Relaxed structures: Mo4S3Se4Te

In Mo4S3Se4Te, every Mo atom was replaced by Zr, Re or Pt. Each began in the structure of Mo4S3Se4Te, and the atoms and the lattice relaxed within its symmetry.

Zr4S3Se4Te (Cm), relaxed in PBE+D3(BJ) (VASP):
{"group": "Cm", "cell": {"a": 26.005, "b": 3.617, "c": 6.316, "beta": 104.02}, "sites": [["S", "2a", 0.1921, 0.5, 0.0232], ["S", "2a", 0.3079, 0, 0.9713], ["S", "2a", 0.3098, 0.5, 0.4811], ["Se", "2a", 0.0626, 0.5, 0.8953], ["Se", "2a", 0.1974, 0, 0.534], ["Se", "2a", 0.4358, 0, 0.1076], ["Se", "2a", 0.438, 0.5, 0.602], ["Te", "2a", 0.0542, 0, 0.3846], ["Zr", "2a", 0.1312, 0, 0.8025], ["Zr", "2a", 0.1351, 0.5, 0.2917], ["Zr", "2a", 0.3646, 0.5, 0.2002], ["Zr", "2a", 0.3713, 0, 0.7065]]}

Re4S3Se4Te (Cm), unstable to distortion according to a learned potential, relaxed in PBE+D3(BJ) (VASP):
{"group": "Cm", "cell": {"a": 25.969, "b": 3.11, "c": 5.88, "beta": 102.7}, "sites": [["Re", "2a", 0.1318, 0, 0.4111], ["Re", "2a", 0.1322, 0.5, 0.0153], ["Re", "2a", 0.3685, 0.5, 0.4971], ["Re", "2a", 0.3687, 0, 0.0798], ["S", "2a", 0.1979, 0.5, 0.3634], ["S", "2a", 0.3041, 0.5, 0.1423], ["S", "2a", 0.3164, 0, 0.6714], ["Se", "2a", 0.0566, 0.5, 0.2109], ["Se", "2a", 0.1887, 0, 0.8325], ["Se", "2a", 0.4293, 0, 0.783], ["Se", "2a", 0.4417, 0.5, 0.2846], ["Te", "2a", 0.064, 0, 0.7084]]}

Pt4S3Se4Te (Cm), relaxed in PBE+D3(BJ) (VASP):
{"group": "Cm", "cell": {"a": 25.949, "b": 3.642, "c": 5.181, "beta": 92.83}, "sites": [["Pt", "2a", 0.0982, 0, 0.0251], ["Pt", "2a", 0.1746, 0.5, 0.5484], ["Pt", "2a", 0.3217, 0.5, 0.951], ["Pt", "2a", 0.4049, 0, 0.4755], ["S", "2a", 0.1594, 0.5, 0.0434], ["S", "2a", 0.2337, 0, 0.5574], ["S", "2a", 0.2623, 0, 0.9426], ["Se", "2a", 0.0328, 0.5, 0.007], ["Se", "2a", 0.1097, 0, 0.5283], ["Se", "2a", 0.3376, 0.5, 0.4551], ["Se", "2a", 0.3882, 0, 0.9703], ["Te", "2a", 0.4769, 0.5, 0.4961]]}

Zr4S3Se4Te (Cm), held on the lattice of Mo4S3Se4Te, relaxed in r2SCAN+D3(BJ) (VASP):
{"group": "Cm", "cell": {"a": 26.537, "b": 3.279, "c": 5.672, "beta": 102.34}, "sites": [["S", "2a", 0.196, 0.5, 0.3598], ["S", "2a", 0.3055, 0, 0.6398], ["S", "2a", 0.306, 0.5, 0.1397], ["Se", "2a", 0.061, 0.5, 0.2321], ["Se", "2a", 0.2027, 0, 0.8634], ["Se", "2a", 0.4374, 0, 0.7722], ["Se", "2a", 0.438, 0.5, 0.2722], ["Te", "2a", 0.0487, 0, 0.7198], ["Zr", "2a", 0.134, 0, 0.4609], ["Zr", "2a", 0.136, 0.5, 0.9697], ["Zr", "2a", 0.3668, 0.5, 0.5344], ["Zr", "2a", 0.368, 0, 0.036]]}

Zr4S3Se4Te (Cm), held on the lattice of Mo4S3Se4Te, relaxed in PBE+D3(BJ) (VASP):
{"group": "Cm", "cell": {"a": 25.965, "b": 3.255, "c": 5.629, "beta": 102.51}, "sites": [["S", "2a", 0.1986, 0.5, 0.0359], ["S", "2a", 0.3033, 0, 0.9678], ["S", "2a", 0.3036, 0.5, 0.4674], ["Se", "2a", 0.0579, 0.5, 0.8893], ["Se", "2a", 0.2054, 0, 0.5453], ["Se", "2a", 0.4401, 0, 0.1031], ["Se", "2a", 0.4407, 0.5, 0.6062], ["Te", "2a", 0.046, 0, 0.3773], ["Zr", "2a", 0.1346, 0, 0.8092], ["Zr", "2a", 0.1361, 0.5, 0.3041], ["Zr", "2a", 0.3665, 0.5, 0.1971], ["Zr", "2a", 0.3672, 0, 0.6973]]}
